Crystal record: YRhTe (F-43m)

The starting structure is a calculated one from the Alexandria database (agm002245863).

Method
We optimised the atoms and lattice with plane-wave r2SCAN in VASP, keeping the symmetry. We then ran the hybrid HSE06 (VASP) on the result.

Computing times, on virtual CPUs of a shared Intel Xeon server
Method | k-points | One run
r2SCAN (VASP) | 8×8×8 | not given
r2SCAN (GPAW) | 8×8×8 | 53 s on 2 CPUs
rSCAN (GPAW) | 8×8×8 | 58 s on 2 CPUs
SCAN+rVV10 (VASP) | 8×8×8 | not given
HSE06 (VASP) | 5×5×5 | not given
HSE12 (VASP) | 5×5×5 | not given
PBEsol+DMFT (w2dynamics) | 16×16×16 | not given
One run is the wall time to compute the 3-atom cell from scratch, at fixed geometry with those k-points, plus any analysis of its bands, orbitals and charges, which differs between methods. DMFT's k-points and times are for primitive cells, which can have fewer atoms, and one run covers its bands and all the iterations of its loop.

Spin-orbit coupling is left out of the gap, though the crystal holds Te. A mobility here is the drift mobility that phonons alone allow, with no impurities, defects or alloy disorder; a Hall mobility can be 0.6 to 2 times that. It is from the Boltzmann equation at the r2SCAN geometry, with bands fitted to a separate HSE06 run and spin–orbit coupling added. The phonons and couplings are PBEsol's, as the program for them takes no meta-GGA. The phonons are adjusted to match the speeds of sound and zone-centre vibrations of r2SCAN (VASP), and PBEsol's permittivity is lowered by a rule tuned to measured ones. In tests with r2SCAN the mobility was 0.7 to 1.2 times the highest measured one for the purest crystals (Si, Ge, GaAs and InP). Across 33 crystals this ratio was typically 1.3, as it was with PBEsol, and between 0.8 and 5 in four cases out of five. A change of under about 10% can be numerical.

Structure
Cubic, F-43m (No. 216), with a = 6.504 Å
Y 4a (0, 0, 0)
Rh 4c (1/4, 1/4, 1/4)
Te 4b (0, 0, 1/2)

Properties
Property | r2SCAN | HSE06
Band gap (eV) | 0.58 | 0.86
Formation energy (eV/atom) | −1.258 | n/a
Volume per atom (Å³) | 22.92 | n/a
Electron mobility at 300 K (mean over directions), in cm²/(V s) | 729 | n/a

In r2SCAN the gap is direct; the valence edge is mainly Y d and Rh d; the conduction edge is mainly Te s, Y s and Rh s. LDA+SOC in the program GPAW disagrees on the band gap, giving 0.00 eV. All-electron WC in the program FLEUR disagrees on the band gap, giving 0.15 eV. RPA@r2SCAN in the program VASP has no result, as it didn't converge within the allowed steps. Dynamical mean-field theory (PBEsol+DMFT in w2dynamics; U = 4.5 eV and J = 0.67 eV on Rh d; a static U of 2 eV on Te p) describes the paramagnet at 600 K. Such results depend on U and J, and a gap is typically 0.6 eV off. The paramagnet is an insulator, whose gap is set by a wide band with few states. It has a gap of about 0.3 eV and no large unscreened d moment.

Stability
At 0 K, r2SCAN finds no imaginary vibration at the zone centre.